Relaxed structures: CdHgTe2

Films of CdHgTe2 with (11-20) faces were cut to different thicknesses. Each has the bulk's composition, and bare surfaces. Indices refer to the conventional cell of the ordered crystal (R3m). On the cubic axes of the simpler crystal in which Cd and Hg aren't told apart, (11-20) is of the type {110}. The in-plane lattice was held at the bulk's, and all atoms relaxed.

The (11-20) surface of CdHgTe2 (R3m), 4.7 Å film, relaxed in r2SCAN (VASP):
8
Lattice="8.0348 -0.0001 0 -2.6883 7.5878 0 0 0 15.3486" pbc="T T F"
Te 4.213 2.694 6.251
Te -1.161 6.514 6.265
Hg 3.837 0.12 7.317
Cd 6.485 3.95 7.314
Cd 7.829 0.156 8.034
Hg 2.492 3.914 8.031
Te 0.183 2.72 9.084
Te 2.869 6.488 9.097

The (11-20) surface of CdHgTe2 (R3m), 7.0 Å film, relaxed in r2SCAN (VASP):
12
Lattice="8.0348 -0.0001 0 -2.6883 7.5878 0 0 0 17.6971" pbc="T T F"
Te 4.035 2.839 6.321
Te -1.383 6.633 6.352
Hg 3.753 0.156 7.043
Cd 6.497 3.943 7.046
Te 0.216 2.735 8.849
Hg 3.051 3.594 8.849
Te 2.826 6.506 8.849
Cd -2.497 7.446 8.849
Hg 3.753 0.156 10.654
Cd 6.497 3.943 10.651
Te -1.383 6.633 11.345
Te 4.035 2.839 11.377

The (11-20) surface of CdHgTe2 (R3m), 7.0 Å film, relaxed in PBE (VASP):
12
Lattice="8.1206 0 0 -2.7169 7.6686 0 0 0 17.6971" pbc="T T F"
Te 4.078 2.875 6.304
Te -1.392 6.696 6.331
Hg 3.803 0.158 7.001
Cd 6.569 3.978 7.019
Te 0.209 2.755 8.849
Hg 3.049 3.657 8.849
Te 2.858 6.588 8.849
Cd -2.518 7.516 8.849
Hg 3.803 0.158 10.696
Cd 6.569 3.978 10.678
Te 4.078 2.875 11.393
Te -1.392 6.696 11.366

The (11-20) surface of CdHgTe2 (R3m), 9.4 Å film, relaxed in r2SCAN (VASP):
16
Lattice="8.0348 -0.0001 0 -2.6883 7.5878 0 0 0 20.0457" pbc="T T F"
Te 4.066 2.774 6.255
Te -1.307 6.612 6.31
Hg 3.766 0.156 7.225
Cd 6.411 3.982 7.183
Hg 2.746 3.794 8.482
Cd -2.568 7.5 8.652
Te 0.115 2.758 8.98
Te 2.795 6.568 9.061
Te 4.139 2.774 10.984
Te -1.229 6.552 11.066
Cd -1.224 3.706 11.394
Hg 4.09 0 11.563
Hg 2.422 3.95 12.821
Cd 7.756 0.188 12.862
Te 0.037 2.818 13.736
Te 2.722 6.568 13.79
